Relaxed structures: SrCaAu2Zn

A uniaxial stress strained SrCaAu2Zn along [001]. Positive strain is tensile. Indices refer to the conventional cell of the ordered crystal (Imm2). The atoms and the rest of the lattice relaxed, so that the only stress is the imposed one.

SrCaAu2Zn (Imm2), relaxed in PBEsol (our DFT code):
{"group": "Imm2", "cell": {"a": 4.222, "b": 6.256, "c": 8.995}, "sites": [["Au", "4d", 0, 0.263, 0.2993], ["Ca", "2a", 0, 0, 0.6002], ["Sr", "2a", 0, 0, 0.0032], ["Zn", "2b", 0, 0.5, 0.8061]]}

SrCaAu2Zn (Imm2), relaxed in r2SCAN+SOC (our DFT code):
{"group": "Imm2", "cell": {"a": 4.243, "b": 6.328, "c": 9.057}, "sites": [["Au", "4d", 0, 0.26, 0.2992], ["Ca", "2a", 0, 0, 0.6019], ["Sr", "2a", 0, 0, 0.0013], ["Zn", "2b", 0, 0.5, 0.8064]]}

SrCaAu2Zn (Imm2), relaxed in HSE06 (our DFT code):
{"group": "Imm2", "cell": {"a": 4.198, "b": 6.525, "c": 9.208}, "sites": [["Au", "4d", 0, 0.2648, 0.2985], ["Ca", "2a", 0, 0, 0.5999], ["Sr", "2a", 0, 0, 0.0043], ["Zn", "2b", 0, 0.5, 0.8069]]}

SrCaAu2Zn (Imm2), relaxed in AM05 (SIESTA):
{"group": "Imm2", "cell": {"a": 4.286, "b": 6.173, "c": 9.105}, "sites": [["Au", "4d", 0, 0.2598, 0.2997], ["Ca", "2a", 0, 0, 0.6021], ["Sr", "2a", 0, 0, 0.0015], ["Zn", "2b", 0, 0.5, 0.8049]]}

SrCaAu2Zn (Imm2), -1% uniaxial strain along [001], relaxed in r2SCAN (our DFT code):
{"group": "Imm2", "cell": {"a": 4.254, "b": 6.396, "c": 8.965}, "sites": [["Au", "4d", 0, 0.2618, 0.2992], ["Ca", "2a", 0, 0, 0.5998], ["Sr", "2a", 0, 0, 0.0026], ["Zn", "2b", 0, 0.5, 0.8072]]}

SrCaAu2Zn (Imm2), -1% uniaxial strain along [001], relaxed in PBEsol (our DFT code):
{"group": "Imm2", "cell": {"a": 4.23, "b": 6.278, "c": 8.903}, "sites": [["Au", "4d", 0, 0.2637, 0.2994], ["Ca", "2a", 0, 0, 0.5993], ["Sr", "2a", 0, 0, 0.0036], ["Zn", "2b", 0, 0.5, 0.8064]]}

SrCaAu2Zn (Imm2), -1% uniaxial strain along [001], relaxed in r2SCAN+SOC (our DFT code):
{"group": "Imm2", "cell": {"a": 4.251, "b": 6.348, "c": 8.964}, "sites": [["Au", "4d", 0, 0.261, 0.2993], ["Ca", "2a", 0, 0, 0.6008], ["Sr", "2a", 0, 0, 0.0019], ["Zn", "2b", 0, 0.5, 0.8067]]}

SrCaAu2Zn (Imm2), -1% uniaxial strain along [001], relaxed in HSE06 (our DFT code):
{"group": "Imm2", "cell": {"a": 4.21, "b": 6.539, "c": 9.116}, "sites": [["Au", "4d", 0, 0.2654, 0.2987], ["Ca", "2a", 0, 0, 0.599], ["Sr", "2a", 0, 0, 0.0045], ["Zn", "2b", 0, 0.5, 0.8071]]}

SrCaAu2Zn (Imm2), +1% uniaxial strain along [001], relaxed in r2SCAN (our DFT code):
{"group": "Imm2", "cell": {"a": 4.239, "b": 6.351, "c": 9.146}, "sites": [["Au", "4d", 0, 0.2598, 0.2989], ["Ca", "2a", 0, 0, 0.6021], ["Sr", "2a", 0, 0, 0.0015], ["Zn", "2b", 0, 0.5, 0.8066]]}

SrCaAu2Zn (Imm2), +1% uniaxial strain along [001], relaxed in PBEsol (our DFT code):
{"group": "Imm2", "cell": {"a": 4.215, "b": 6.235, "c": 9.083}, "sites": [["Au", "4d", 0, 0.2623, 0.2992], ["Ca", "2a", 0, 0, 0.6011], ["Sr", "2a", 0, 0, 0.0028], ["Zn", "2b", 0, 0.5, 0.8058]]}

SrCaAu2Zn (Imm2), +1% uniaxial strain along [001], relaxed in r2SCAN+SOC (our DFT code):
{"group": "Imm2", "cell": {"a": 4.235, "b": 6.31, "c": 9.145}, "sites": [["Au", "4d", 0, 0.2592, 0.299], ["Ca", "2a", 0, 0, 0.603], ["Sr", "2a", 0, 0, 0.0009], ["Zn", "2b", 0, 0.5, 0.806]]}

SrCaAu2Zn (Imm2), +1% uniaxial strain along [001], relaxed in HSE06 (our DFT code):
{"group": "Imm2", "cell": {"a": 4.189, "b": 6.512, "c": 9.3}, "sites": [["Au", "4d", 0, 0.2642, 0.2982], ["Ca", "2a", 0, 0, 0.6008], ["Sr", "2a", 0, 0, 0.0039], ["Zn", "2b", 0, 0.5, 0.8069]]}

SrCaAu2Zn (Imm2), +2% uniaxial strain along [001], relaxed in r2SCAN (our DFT code):
{"group": "Imm2", "cell": {"a": 4.232, "b": 6.332, "c": 9.237}, "sites": [["Au", "4d", 0, 0.2591, 0.2987], ["Ca", "2a", 0, 0, 0.6032], ["Sr", "2a", 0, 0, 0.001], ["Zn", "2b", 0, 0.5, 0.8064]]}

SrCaAu2Zn (Imm2), +2% uniaxial strain along [001], relaxed in PBEsol (our DFT code):
{"group": "Imm2", "cell": {"a": 4.209, "b": 6.215, "c": 9.173}, "sites": [["Au", "4d", 0, 0.2617, 0.299], ["Ca", "2a", 0, 0, 0.602], ["Sr", "2a", 0, 0, 0.0024], ["Zn", "2b", 0, 0.5, 0.8055]]}

SrCaAu2Zn (Imm2), +2% uniaxial strain along [001], relaxed in r2SCAN+SOC (our DFT code):
{"group": "Imm2", "cell": {"a": 4.228, "b": 6.292, "c": 9.235}, "sites": [["Au", "4d", 0, 0.2586, 0.2989], ["Ca", "2a", 0, 0, 0.6041], ["Sr", "2a", 0, 0, 0.0005], ["Zn", "2b", 0, 0.5, 0.8057]]}

SrCaAu2Zn (Imm2), +2% uniaxial strain along [001], relaxed in HSE06 (our DFT code):
{"group": "Imm2", "cell": {"a": 4.18, "b": 6.496, "c": 9.392}, "sites": [["Au", "4d", 0, 0.2637, 0.298], ["Ca", "2a", 0, 0, 0.6018], ["Sr", "2a", 0, 0, 0.0034], ["Zn", "2b", 0, 0.5, 0.8067]]}

SrCaAu2Zn (Imm2), +2% uniaxial strain along [001], relaxed in AM05 (SIESTA):
{"group": "Imm2", "cell": {"a": 4.285, "b": 6.111, "c": 9.287}, "sites": [["Au", "4d", 0, 0.2585, 0.2996], ["Ca", "2a", 0, 0, 0.6035], ["Sr", "2a", 0, 0, 0.0008], ["Zn", "2b", 0, 0.5, 0.8044]]}

SrCaAu2Zn (Imm2), +2% uniaxial strain along [001], other dimensions held, relaxed in r2SCAN (our DFT code):
{"group": "Imm2", "cell": {"a": 4.247, "b": 6.372, "c": 9.237}, "sites": [["Au", "4d", 0, 0.2585, 0.2987], ["Ca", "2a", 0, 0, 0.6033], ["Sr", "2a", 0, 0, 0.0008], ["Zn", "2b", 0, 0.5, 0.8065]]}

SrCaAu2Zn (Imm2), +2% uniaxial strain along [001], other dimensions held, relaxed in PBEsol (our DFT code):
{"group": "Imm2", "cell": {"a": 4.222, "b": 6.256, "c": 9.173}, "sites": [["Au", "4d", 0, 0.2616, 0.299], ["Ca", "2a", 0, 0, 0.6021], ["Sr", "2a", 0, 0, 0.0023], ["Zn", "2b", 0, 0.5, 0.8056]]}

SrCaAu2Zn (Imm2), +2% uniaxial strain along [001], other dimensions held, relaxed in r2SCAN+SOC (our DFT code):
{"group": "Imm2", "cell": {"a": 4.244, "b": 6.328, "c": 9.235}, "sites": [["Au", "4d", 0, 0.2579, 0.2989], ["Ca", "2a", 0, 0, 0.6043], ["Sr", "2a", 0, 0, 0.0002], ["Zn", "2b", 0, 0.5, 0.8057]]}

SrCaAu2Zn (Imm2), +2% uniaxial strain along [001], other dimensions held, relaxed in HSE06 (our DFT code):
{"group": "Imm2", "cell": {"a": 4.198, "b": 6.526, "c": 9.392}, "sites": [["Au", "4d", 0, 0.2633, 0.2981], ["Ca", "2a", 0, 0, 0.602], ["Sr", "2a", 0, 0, 0.0032], ["Zn", "2b", 0, 0.5, 0.8067]]}
